Relaxed structures: CsBrF

In CsBrF, every Br atom was replaced by Cl or I. Each began in the structure of CsBrF, and the atoms and the lattice relaxed within its symmetry.

CsBrF (I4/mmm), relaxed in LDA (GPAW):
{"group": "I4/mmm", "cell": {"a": 4.151, "c": 19.329}, "sites": [["Br", "4e", 0, 0, 0.4382], ["Cs", "4e", 0, 0, 0.1685], ["F", "4e", 0, 0, 0.3147]]}

CsBrF (I4/mmm), relaxed in SG4 (VASP):
{"group": "I4/mmm", "cell": {"a": 4.338, "c": 19.65}, "sites": [["Br", "4e", 0, 0, 0.439], ["Cs", "4e", 0, 0, 0.1674], ["F", "4e", 0, 0, 0.3158]]}

CsClF (I4/mmm), relaxed in HSE06 (VASP):
{"group": "I4/mmm", "cell": {"a": 4.286, "c": 19.293}, "sites": [["Cl", "4e", 0, 0, 0.4473], ["Cs", "4e", 0, 0, 0.1673], ["F", "4e", 0, 0, 0.3195]]}

CsClF (I4/mmm), relaxed in LDA (GPAW):
{"group": "I4/mmm", "cell": {"a": 4.111, "c": 18.288}, "sites": [["Cl", "4e", 0, 0, 0.4424], ["Cs", "4e", 0, 0, 0.1626], ["F", "4e", 0, 0, 0.3167]]}

CsClF (I4/mmm), relaxed in SG4 (VASP):
{"group": "I4/mmm", "cell": {"a": 4.281, "c": 18.782}, "sites": [["Cl", "4e", 0, 0, 0.4441], ["Cs", "4e", 0, 0, 0.1633], ["F", "4e", 0, 0, 0.3185]]}

CsIF (I4/mmm), relaxed in HSE06 (VASP):
{"group": "I4/mmm", "cell": {"a": 4.449, "c": 21.315}, "sites": [["Cs", "4e", 0, 0, 0.1765], ["F", "4e", 0, 0, 0.3134], ["I", "4e", 0, 0, 0.4362]]}

CsIF (I4/mmm), relaxed in SG4 (VASP):
{"group": "I4/mmm", "cell": {"a": 4.427, "c": 20.933}, "sites": [["Cs", "4e", 0, 0, 0.1739], ["F", "4e", 0, 0, 0.3126], ["I", "4e", 0, 0, 0.4342]]}

CsIF (I4/mmm), held on the lattice of CsBrF, relaxed in HSE06 (VASP):
{"group": "I4/mmm", "cell": {"a": 4.352, "c": 20.064}, "sites": [["Cs", "4e", 0, 0, 0.1729], ["F", "4e", 0, 0, 0.3095], ["I", "4e", 0, 0, 0.4332]]}

CsIF (I4/mmm), held on the lattice of CsBrF, relaxed in PBEsol (Quantum ESPRESSO):
{"group": "I4/mmm", "cell": {"a": 4.273, "c": 19.586}, "sites": [["Cs", "4e", 0, 0, 0.1712], ["F", "4e", 0, 0, 0.3072], ["I", "4e", 0, 0, 0.431]]}

CsIF (I4/mmm), held on the lattice of CsBrF, relaxed in r2SCAN (VASP):
{"group": "I4/mmm", "cell": {"a": 4.305, "c": 19.983}, "sites": [["Cs", "4e", 0, 0, 0.1729], ["F", "4e", 0, 0, 0.3088], ["I", "4e", 0, 0, 0.4325]]}

CsIF (I4/mmm), held on the lattice of CsBrF, relaxed in SG4 (VASP):
{"group": "I4/mmm", "cell": {"a": 4.337, "c": 19.653}, "sites": [["Cs", "4e", 0, 0, 0.1703], ["F", "4e", 0, 0, 0.3077], ["I", "4e", 0, 0, 0.4312]]}
